Relaxed structures: YSc2N3

In YSc2N3, every Sc atom was replaced by Al, Ga or In. Each began in the structure of YSc2N3, and the atoms and the lattice relaxed within its symmetry.

YAl2N3 (P-3m1), held on the lattice of YSc2N3, relaxed in PBEsol (VASP):
{"group": "P-3m1", "cell": {"a": 3.256, "c": 7.974}, "sites": [["Al", "2d", "1/3", "2/3", 0.1569], ["N", "1a", 0, 0, 0], ["N", "2d", "1/3", "2/3", 0.6921], ["Y", "1b", 0, 0, 0.5]]}
